Relaxed structures: Sc2InGa2N5

In Sc2InGa2N5 at 6 GPa, every Ga atom was replaced by B or Y. Each began in the structure of Sc2InGa2N5, and the atoms and the lattice relaxed at 6 GPa within its symmetry.

Sc2InY2N5 (Immm), at 6 GPa, relaxed in PBEsol (VASP):
{"group": "Immm", "cell": {"a": 3.272, "b": 4.626, "c": 16.36}, "sites": [["In", "2a", 0, 0, 0], ["N", "2d", 0, 0.5, 0], ["N", "4j", 0, 0.5, 0.2055], ["N", "4j", 0, 0.5, 0.3935], ["Sc", "4i", 0, 0, 0.202], ["Y", "4i", 0, 0, 0.3978]]}
